Relaxed structures: CoCr2O4

In CoCr2O4, every Co atom was replaced by Mn or Cd. Each began in the structure of CoCr2O4, and the atoms and the lattice relaxed within its symmetry.

CoCr2O4 (Fd-3m), relaxed in PBEsol (Quantum ESPRESSO) (doubtful):
{"group": "Fd-3m", "origin": 2, "cell": {"a": 8.005}, "sites": [["Co", "8a", 0.125, 0.125, 0.125], ["Cr", "16d", 0, 0, 0.5], ["O", "32e", 0.0067, 0.0067, 0.7433]]}

MnCr2O4 (Fd-3m), spin-polarized, not the ground state, relaxed in PBEsol (Quantum ESPRESSO):
{"group": "Fd-3m", "origin": 2, "cell": {"a": 8.399}, "sites": [["Cr", "16d", 0, 0, 0.5], ["Mn", "8a", 0.125, 0.125, 0.125], ["O", "32e", 0.0132, 0.0132, 0.7368]]}

CdCr2O4 (Fd-3m), held on the lattice of CoCr2O4, spin-polarized, relaxed in PBEsol (Quantum ESPRESSO):
{"group": "Fd-3m", "origin": 2, "cell": {"a": 8.176}, "sites": [["Cd", "8a", 0.125, 0.125, 0.125], ["Cr", "16d", 0, 0, 0.5], ["O", "32e", 0.0177, 0.0177, 0.7323]]}
